Relaxed structures: Cu3V2O8

In Cu3V2O8, one V atom in 4 was replaced by Sn, Ta or W. All runs used one cell of 26 atoms, in which the atoms and the lattice relaxed.

Sn substituting for V in Cu3V2O8 (P-1), 1 in 4, spin-polarized, relaxed in r2SCAN:
26
Lattice="-3.127 5.0857 -0.0532 -1.748 -2.6307 5.9965 5.3653 2.5097 6.0913" pbc="T T T"
O -2.214 3.714 0.816
O -0.031 2.536 2.079
O -2.664 2.239 3.737
O 2.199 2.156 3.806
O 0.245 -0.105 3.897
Cu 0.497 5.978 3.93
Cu -1.589 0.6 4.083
V -2.317 3.665 4.675
Sn 2.766 3.812 4.742
O -0.666 3.843 5.042
O -1.284 1.347 5.817
O 3.858 1.592 5.819
Cu -4.813 2.488 5.897
Cu 0.249 2.42 6.037
O -3.305 3.5 6.183
O 1.745 3.48 6.399
O 1.198 1.007 7.015
V -2.291 1.255 7.258
V 2.847 1.335 7.311
Cu -0.031 -0.911 8.033
O 0.294 5.109 8.08
O -1.925 2.66 8.231
Cu 1.862 4.069 8.219
O 3.163 2.654 8.428
O 0.503 2.748 9.751
O 2.957 1.323 11.091

Sn substituting for V in Cu3V2O8 (P-1), 1 in 4, spin-polarized, relaxed in PBEsol (doubtful):
26
Lattice="-3.0892 5.0559 -0.0487 -1.7331 -2.6141 5.9598 5.3879 2.5543 6.1005" pbc="T T T"
O -2.161 3.675 0.834
O 0.021 2.579 2.097
O -2.633 2.225 3.721
O 2.173 2.159 3.84
O 0.302 -0.102 3.901
Cu 0.522 5.978 3.95
Cu -1.576 0.54 4.068
V -2.249 3.625 4.677
Sn 2.804 3.828 4.761
O -0.572 3.811 5.039
O -1.245 1.366 5.77
O 3.868 1.638 5.784
Cu -4.748 2.463 5.852
Cu 0.279 2.406 6.004
O -3.231 3.485 6.19
O 1.749 3.457 6.433
O 1.2 1.036 6.964
V -2.244 1.305 7.234
V 2.856 1.404 7.275
Cu -0.01 -0.866 8.01
O 0.344 5.152 8.061
O -1.857 2.724 8.219
Cu 1.895 4.112 8.232
O 3.212 2.723 8.392
O 0.532 2.775 9.711
O 3.017 1.395 11.035

Ta substituting for V in Cu3V2O8 (P-1), 1 in 4, spin-polarized, relaxed in r2SCAN:
26
Lattice="-3.1704 5.0589 -0.0405 -1.8273 -2.6334 6.1168 5.3235 2.4401 6.0968" pbc="T T T"
O -2.209 3.601 0.842
O -0.009 2.449 2.037
O 2.253 2.18 3.737
O -2.773 2.229 3.802
O 0.173 -0.083 3.992
Cu 0.331 5.773 4.028
Cu -1.622 0.654 4.125
V -2.426 3.65 4.77
Ta 2.721 3.648 4.821
O -0.754 3.842 5.097
O -1.379 1.338 5.912
O 3.678 1.538 5.867
Cu -4.939 2.423 6.017
Cu 0.136 2.436 6.149
O -3.367 3.471 6.255
O 1.668 3.529 6.392
O 1.115 1.038 7.138
V -2.379 1.17 7.36
V 2.782 1.267 7.405
Cu -0.086 -0.974 8.099
Cu 1.901 4.139 8.191
O 0.202 5.003 8.165
O -2.06 2.559 8.387
O 3.12 2.638 8.445
O 0.274 2.471 10.059
O 2.725 1.258 11.149

Ta substituting for V in Cu3V2O8 (P-1), 1 in 4, spin-polarized, relaxed in PBEsol (doubtful):
26
Lattice="-3.1379 5.0477 -0.0274 -1.8241 -2.6213 6.1257 5.2951 2.467 6.1164" pbc="T T T"
O -2.198 3.603 0.86
O 0.017 2.476 2.029
O 2.231 2.18 3.749
O -2.779 2.198 3.834
O 0.16 -0.103 4.015
Cu 0.344 5.782 4.049
Cu -1.623 0.635 4.137
V -2.405 3.619 4.805
Ta 2.71 3.635 4.855
O -0.728 3.832 5.116
O -1.362 1.361 5.901
O 3.655 1.58 5.859
Cu -4.905 2.423 6.042
Cu 0.143 2.451 6.164
O -3.335 3.451 6.305
O 1.662 3.547 6.441
O 1.098 1.076 7.156
V -2.358 1.21 7.366
V 2.768 1.324 7.416
Cu -0.098 -0.96 8.12
Cu 1.909 4.183 8.224
O 0.222 5.047 8.19
O -2.041 2.586 8.419
O 3.133 2.696 8.454
O 0.261 2.466 10.098
O 2.72 1.297 11.18

W substituting for V in Cu3V2O8 (P-1), 1 in 4, spin-polarized, relaxed in r2SCAN:
26
Lattice="-3.2151 5.0081 -0.0124 -1.8878 -2.5935 6.1488 5.3108 2.3933 6.0714" pbc="T T T"
O -2.273 3.467 0.875
O -0.017 2.366 2.013
O 2.366 2.324 3.648
O -2.803 2.285 3.772
O 0.123 -0.009 4.073
Cu -1.627 0.749 4.119
Cu 0.107 5.446 4.199
V -2.514 3.643 4.822
W 2.724 3.652 4.792
O -0.81 3.852 5.128
O 3.606 1.468 5.879
O -1.498 1.38 5.96
Cu 0.073 2.403 6.168
O -3.467 3.386 6.279
O 1.671 3.471 6.282
O 1.033 0.994 7.155
V -2.485 1.132 7.412
V 2.722 1.208 7.416
Cu -0.064 -0.88 8.046
Cu 1.909 4.173 8.102
O 0.12 4.87 8.146
O 3.04 2.578 8.45
O -2.254 2.467 8.517
O 0.275 2.522 10.164
O 2.602 1.229 11.206
Cu 0.248 4.73 12.181

W substituting for V in Cu3V2O8 (P-1), 1 in 4, spin-polarized, relaxed in PBEsol:
26
Lattice="-3.2224 4.9421 0.0306 -1.9247 -2.5275 6.1572 5.2868 2.3907 6.0651" pbc="T T T"
O -2.317 3.394 0.916
O -0.014 2.342 2.009
O 2.394 2.326 3.623
O -2.822 2.269 3.789
O 0.08 0.007 4.112
Cu -1.678 0.716 4.167
Cu 0.081 5.369 4.247
W 2.715 3.617 4.823
V -2.537 3.593 4.878
O -0.82 3.838 5.175
O 3.568 1.514 5.865
O -1.555 1.429 5.979
Cu 2.096 7.263 6.084
Cu 0.036 2.391 6.183
O -3.5 3.331 6.342
O 1.641 3.409 6.31
O 0.961 0.969 7.149
V -2.548 1.169 7.445
V 2.669 1.235 7.406
Cu -0.039 -0.734 7.995
Cu 1.911 4.216 8.085
O 0.089 4.832 8.142
O 2.977 2.566 8.481
O -2.336 2.476 8.583
O 0.195 2.558 10.229
O 2.565 1.305 11.24
